Relaxed structures: Al5As4Sb

In Al5As4Sb, every Sb atom was replaced by P or Bi. Each began in the structure of Al5As4Sb, and the atoms and the lattice relaxed within its symmetry.

Al5As4Sb (I-4), relaxed in r2SCAN+D3(BJ) (GPAW):
{"group": "I-4", "cell": {"a": 9.093, "c": 5.754}, "sites": [["Al", "2a", 0, 0, 0], ["Al", "8g", 0.1052, 0.2908, 0.5162], ["As", "8g", 0.0996, 0.8039, 0.7498], ["Sb", "2c", 0, 0.5, 0.25]]}

Al5As4P (I-4), relaxed in HSE06 (VASP):
{"group": "I-4", "cell": {"a": 8.908, "c": 5.63}, "sites": [["Al", "2a", 0, 0, 0], ["Al", "8g", 0.0977, 0.3042, 0.4928], ["As", "8g", 0.1002, 0.7983, 0.7499], ["P", "2c", 0, 0.5, 0.25]]}

Al5As4Bi (I-4), relaxed in PBEsol (GPAW):
{"group": "I-4", "cell": {"a": 9.178, "c": 5.813}, "sites": [["Al", "2a", 0, 0, 0], ["Al", "8g", 0.1068, 0.2877, 0.5222], ["As", "8g", 0.0999, 0.8054, 0.7496], ["Bi", "2c", 0, 0.5, 0.25]]}

Al5As4Bi (I-4), relaxed in r2SCAN (VASP):
{"group": "I-4", "cell": {"a": 9.173, "c": 5.808}, "sites": [["Al", "2a", 0, 0, 0], ["Al", "8g", 0.1069, 0.2877, 0.5216], ["As", "8g", 0.0996, 0.8051, 0.7496], ["Bi", "2c", 0, 0.5, 0.25]]}

Al5As4Bi (I-4), relaxed in r2SCAN+D3(BJ) (GPAW):
{"group": "I-4", "cell": {"a": 9.14, "c": 5.788}, "sites": [["Al", "2a", 0, 0, 0], ["Al", "8g", 0.1069, 0.2877, 0.5217], ["As", "8g", 0.0997, 0.8052, 0.7496], ["Bi", "2c", 0, 0.5, 0.25]]}
